Relaxed structures: NbCo4Ti5

In NbCo4Ti5, every Nb atom was replaced by Ta or W. Each began in the structure of NbCo4Ti5, and the atoms and the lattice relaxed within its symmetry.

TaCo4Ti5 (P4/mmm), relaxed in r2SCAN (VASP) (doubtful: the cells may be in different spin or electronic states, so their differences needn't come from the stated change):
{"group": "P4/mmm", "cell": {"a": 2.985, "c": 15.482}, "sites": [["Co", "2g", 0, 0, 0.2224], ["Co", "2g", 0, 0, 0.4069], ["Ta", "1a", 0, 0, 0], ["Ti", "1d", 0.5, 0.5, 0.5], ["Ti", "2h", 0.5, 0.5, 0.1244], ["Ti", "2h", 0.5, 0.5, 0.3132]]}

TaCo4Ti5 (P4/mmm), relaxed in PBEsol (VASP):
{"group": "P4/mmm", "cell": {"a": 2.962, "c": 15.332}, "sites": [["Co", "2g", 0, 0, 0.2208], ["Co", "2g", 0, 0, 0.4062], ["Ta", "1a", 0, 0, 0], ["Ti", "1d", 0.5, 0.5, 0.5], ["Ti", "2h", 0.5, 0.5, 0.124], ["Ti", "2h", 0.5, 0.5, 0.3128]]}

WCo4Ti5 (P4/mmm), relaxed in PBEsol (VASP):
{"group": "P4/mmm", "cell": {"a": 3.008, "c": 14.591}, "sites": [["Co", "2g", 0, 0, 0.2133], ["Co", "2g", 0, 0, 0.4041], ["Ti", "1d", 0.5, 0.5, 0.5], ["Ti", "2h", 0.5, 0.5, 0.1092], ["Ti", "2h", 0.5, 0.5, 0.3066], ["W", "1a", 0, 0, 0]]}
